Computed properties of Ga2Y2BN5 (Imm2)

This crystal was derived from Ga2Al2BN5 (Imm2; itself made from AlN by substitution) by replacing Al by Y.

How was it computed?
The geometry is from HSE06 (our DFT code, 420 eV cutoff) under symmetry constraints. Values from r2SCAN (our DFT code) and the machine-learned potential MACE-MPA-0 follow a separate relaxation.

Computing times, on virtual CPUs of a shared AMD EPYC server
Method | k-points | One run
HSE06 (our DFT code) | 5×5×5 | 71 s on 2 CPUs
r2SCAN (our DFT code) | 8×8×8 | 1.9 min on 1 CPU
TPSS (VASP) | 8×8×8 | not given
TASK (VASP) | 8×8×8 | not given
DD-RSH-CAM (our DFT code) | 5×5×5 | 81 s on 2 CPUs
MACE-MPA-0 | n/a | under 1 s on 1 CPU
One run is the wall time to compute the 10-atom cell from scratch, at fixed geometry with those k-points, plus any analysis of its bands, orbitals and charges, which differs between methods. One run of DD-RSH-CAM (our DFT code) leaves out the run for its permittivity. Semilocal runs correct the energies, forces and stresses of HSE06 (our DFT code) for a coarse k-mesh, and a single run's time leaves them out.

A machine-learned potential finds that this structure, once disturbed, distorts and gains at least 248 meV per atom. The HSE06 k-mesh is coarse, which can put its gap about 0.05 eV off.

Where are the atoms?
The crystal is orthorhombic (Imm2). Its primitive cell in JSON:
{"lattice_angstrom": [[0.0, -3.2508, 0.0], [-3.2294, 0.0, 0.0], [1.6147, -1.6254, -11.8619]], "species": ["B", "N", "N", "N", "N", "N", "Y", "Y", "Ga", "Ga"], "fractional": [[0.8064, 0.1936, 0.3871], [0.0557, 0.4443, 0.8885], [0.6508, 0.8492, 0.6985], [0.2751, 0.2249, 0.4499], [0.8381, 0.6619, 0.3239], [0.4312, 0.0688, 0.1375], [0.9932, 0.0068, 0.0136], [0.2126, 0.7874, 0.5747], [0.603, 0.397, 0.794], [0.3838, 0.6162, 0.2323]]}

What does the calculation predict?
Method | Band gap (eV) | Formation energy (eV/atom) | Volume per atom (Å³) | Harmonic-mean electron mass (m_e)
HSE06 | 1.97 | −0.547 | 12.45 | n/a
r2SCAN | 1.21 | −0.658 | 12.52 | 0.239
MACE-MPA-0 | n/a | −0.579 | 12.69 | n/a

In HSE06 the gap is direct.

What is known of its stability?
At 0 K, HSE06 finds it unstable, with imaginary vibration at the zone centre (down to 576i cm⁻¹).